Relaxed structures: HfTiNi2Si2

Biaxial strain was applied to HfTiNi2Si2 in the (001) plane. Positive strain is tensile. Indices refer to the conventional cell of the ordered crystal (Amm2). The atoms and the rest of the lattice relaxed, so that the only stress is the imposed one.

HfTiNi2Si2 (Amm2), relaxed in PBEsol (Quantum ESPRESSO):
{"group": "Amm2", "cell": {"a": 3.701, "b": 3.445, "c": 13.321}, "sites": [["Hf", "2a", 0, 0, 0.8996], ["Ni", "2a", 0, 0, 0.5914], ["Ni", "2b", 0.5, 0, 0.4587], ["Si", "2a", 0, 0, 0.23], ["Si", "2b", 0.5, 0, 0.7358], ["Ti", "2b", 0.5, 0, 0.0846]]}

HfTiNi2Si2 (Amm2), -1.5% biaxial strain in the (001) plane, relaxed in r2SCAN (VASP):
{"group": "Amm2", "cell": {"a": 3.559, "b": 3.459, "c": 13.897}, "sites": [["Hf", "2a", 0, 0, 0.8919], ["Ni", "2a", 0, 0, 0.6027], ["Ni", "2b", 0.5, 0, 0.4633], ["Si", "2a", 0, 0, 0.229], ["Si", "2b", 0.5, 0, 0.7307], ["Ti", "2b", 0.5, 0, 0.0825]]}

HfTiNi2Si2 (Amm2), -1.5% biaxial strain in the (001) plane, relaxed in PBEsol (Quantum ESPRESSO):
{"group": "Amm2", "cell": {"a": 3.645, "b": 3.395, "c": 13.55}, "sites": [["Hf", "2a", 0, 0, 0.8976], ["Ni", "2a", 0, 0, 0.5926], ["Ni", "2b", 0.5, 0, 0.4599], ["Si", "2a", 0, 0, 0.2297], ["Si", "2b", 0.5, 0, 0.7352], ["Ti", "2b", 0.5, 0, 0.0849]]}

HfTiNi2Si2 (Amm2), +1.5% biaxial strain in the (001) plane, relaxed in r2SCAN (VASP):
{"group": "Amm2", "cell": {"a": 3.668, "b": 3.564, "c": 13.394}, "sites": [["Hf", "2a", 0, 0, 0.8961], ["Ni", "2a", 0, 0, 0.5996], ["Ni", "2b", 0.5, 0, 0.4616], ["Si", "2a", 0, 0, 0.2295], ["Si", "2b", 0.5, 0, 0.7314], ["Ti", "2b", 0.5, 0, 0.0817]]}

HfTiNi2Si2 (Amm2), +1.5% biaxial strain in the (001) plane, relaxed in PBEsol (Quantum ESPRESSO):
{"group": "Amm2", "cell": {"a": 3.756, "b": 3.498, "c": 13.094}, "sites": [["Hf", "2a", 0, 0, 0.9012], ["Ni", "2a", 0, 0, 0.591], ["Ni", "2b", 0.5, 0, 0.4575], ["Si", "2a", 0, 0, 0.2301], ["Si", "2b", 0.5, 0, 0.7362], ["Ti", "2b", 0.5, 0, 0.0839]]}

HfTiNi2Si2 (Amm2), +3% biaxial strain in the (001) plane, relaxed in r2SCAN (VASP):
{"group": "Amm2", "cell": {"a": 3.722, "b": 3.617, "c": 13.151}, "sites": [["Hf", "2a", 0, 0, 0.8975], ["Ni", "2a", 0, 0, 0.5995], ["Ni", "2b", 0.5, 0, 0.4607], ["Si", "2a", 0, 0, 0.2295], ["Si", "2b", 0.5, 0, 0.7317], ["Ti", "2b", 0.5, 0, 0.0811]]}

HfTiNi2Si2 (Amm2), +3% biaxial strain in the (001) plane, relaxed in PBEsol (Quantum ESPRESSO):
{"group": "Amm2", "cell": {"a": 3.812, "b": 3.55, "c": 12.849}, "sites": [["Hf", "2a", 0, 0, 0.9025], ["Ni", "2a", 0, 0, 0.5915], ["Ni", "2b", 0.5, 0, 0.4562], ["Si", "2a", 0, 0, 0.23], ["Si", "2b", 0.5, 0, 0.7367], ["Ti", "2b", 0.5, 0, 0.083]]}

HfTiNi2Si2 (Amm2), +3% biaxial strain in the (001) plane, other dimensions held, relaxed in r2SCAN (VASP):
{"group": "Amm2", "cell": {"a": 3.722, "b": 3.617, "c": 13.647}, "sites": [["Hf", "2a", 0, 0, 0.8943], ["Ni", "2a", 0, 0, 0.6036], ["Ni", "2b", 0.5, 0, 0.4638], ["Si", "2a", 0, 0, 0.2281], ["Si", "2b", 0.5, 0, 0.7294], ["Ti", "2b", 0.5, 0, 0.0809]]}

HfTiNi2Si2 (Amm2), +3% biaxial strain in the (001) plane, other dimensions held, relaxed in PBEsol (Quantum ESPRESSO):
{"group": "Amm2", "cell": {"a": 3.812, "b": 3.55, "c": 13.324}, "sites": [["Hf", "2a", 0, 0, 0.9002], ["Ni", "2a", 0, 0, 0.5934], ["Ni", "2b", 0.5, 0, 0.4602], ["Si", "2a", 0, 0, 0.2289], ["Si", "2b", 0.5, 0, 0.7341], ["Ti", "2b", 0.5, 0, 0.0832]]}
